Monoclinic CaCdBr4 from first principles

This crystal was derived from CaCdI4 (P2/m; itself made from CaI2 by substitution) by replacing I by Br.

How was it computed?
PBE+D3(BJ): plane-wave DFT (our DFT code), gave the structure
HSE06@PBE: hybrid DFT (GPAW), at the PBE+D3(BJ) geometry
PET-OMat-S+D3(BJ): machine-learned potential, relaxed for itself

Computing times, on virtual CPUs of a shared Intel Xeon (Granite Rapids) server
Method | k-points | One run
PBE+D3(BJ) (our DFT code) | 4×6×4 | 11 s on 1 CPU
r2SCAN+D4 (VASP) | 4×6×4 | not given
HSE06@PBE (GPAW) | 2×4×2 | not given
PET-OMat-S+D3(BJ) | n/a | under 1 s on 1 CPU
One run is the wall time to compute the 6-atom cell from scratch, at fixed geometry with those k-points, plus any analysis of its bands, orbitals and charges, which differs between methods.

The formation energy's elemental references include the Br2 molecule.

What does the calculation predict?
Property | Method and value
Band gap (eV) | PBE+D3(BJ) gives 3.02, HSE06@PBE gives 4.13
Formation energy (eV/atom) | PBE+D3(BJ) gives −1.674, PET-OMat-S+D3(BJ) gives −1.722
Volume per atom (Å³) | PBE+D3(BJ) gives 30.43, PET-OMat-S+D3(BJ) gives 30.51
Mean static permittivity | PBE+D3(BJ) gives 7.0
Bulk modulus (GPa) | PBE+D3(BJ) gives 17, PET-OMat-S+D3(BJ) gives 17
Harmonic-mean electron mass (m_e) | PBE+D3(BJ) gives 0.373

In PBE+D3(BJ) the valence edge is mainly Br p; the conduction edge is mainly Cd s and Br p.

What is known of its stability?
At 0 K, PBE+D3(BJ) finds no imaginary vibration at the zone centre.

Where are the atoms?
data_CaCdBr4
_symmetry_space_group_name_H-M 'P2/m'
_symmetry_Int_Tables_number 10
_cell_length_a 6.302
_cell_length_b 4.098
_cell_length_c 7.07
_cell_angle_alpha 90
_cell_angle_beta 90.35
_cell_angle_gamma 90
loop_
_atom_site_label
_atom_site_fract_x
_atom_site_fract_y
_atom_site_fract_z
Ca1 0 0.5 0.5
Cd1 0 0 0
Br1 0.2555 0 0.6743
Br2 0.2491 0.5 0.1578